BeAgAuSiS4 (I-4)

This crystal was built from BeAg2SiS4 (I-4) by replacing 50% of the Ag by Au in an ordered pattern.

Our DFT code relaxed the cell in r2SCAN, with our DFT code's soft PAW datasets, plane waves to 500 eV, Gaussian smearing of 0.02 eV. That geometry also served for the hybrid HSE06 (VASP). A copy was also relaxed with PBEsol (our DFT code) and r2SCAN+SOC (our DFT code).

Computing times, on virtual CPUs of a shared AMD EPYC server
Method | k-points | One run
r2SCAN (our DFT code) | 7×7×7 | 52 s on 1 CPU
PBEsol (our DFT code) | 7×7×7 | 41 s on 1 CPU
r2SCAN+SOC (our DFT code) | 7×7×7 | 2.4 min on 1 CPU
DD-PBE0 (VASP) | 4×4×4 | not given
HSE06 (VASP) | 4×4×4 | not given
One run is the wall time to compute the 8-atom cell from scratch, at fixed geometry with those k-points, plus any analysis of its bands, orbitals and charges, which differs between methods. One run of DD-PBE0 (VASP) leaves out the run for its permittivity.

The formation energy's elemental references include the S8 molecule.

The crystal is tetragonal (I-4). Its primitive cell in POSCAR format:
BeAgAuSiS4
1.0
-2.7864 2.7864 4.8778
2.7864 -2.7864 4.8778
2.7864 2.7864 -4.8778
Be Si S Au Ag
1 1 4 1 1
Direct
0.5 0.5 0
0.75 0.25 0.5
0.4334 0.8734 0.0622
0.1266 0.1888 0.5601
0.8112 0.3712 0.9378
0.6288 0.5666 0.4399
0 0 0
0.25 0.75 0.5

Be has 4 S at 2.12 Å; Si has 4 S at 2.14 Å; Ag has 4 S at 2.55 Å.

At 0 K, r2SCAN finds a vibration that is very soft or unstable, though PBEsol in the program VASP finds no imaginary vibration at the zone centre.

Property | r2SCAN | HSE06 | PBEsol | r2SCAN+SOC
Band gap (eV) | 2.10 | 2.82 | 1.65 | 2.05
Formation energy (eV/atom) | −0.586 | n/a | −0.503 | −0.580
Volume per atom (Å³) | 18.93 | n/a | 18.43 | 18.88
Harmonic-mean electron mass (m_e) | 0.251 | n/a | 0.218 | 0.251
Harmonic-mean hole mass (m_e) | 1.01 | n/a | n/a | 1.10
Long-wavelength refractive index | 2.57 | n/a | 2.78 | n/a

In r2SCAN the valence edge is mainly S p and Au d.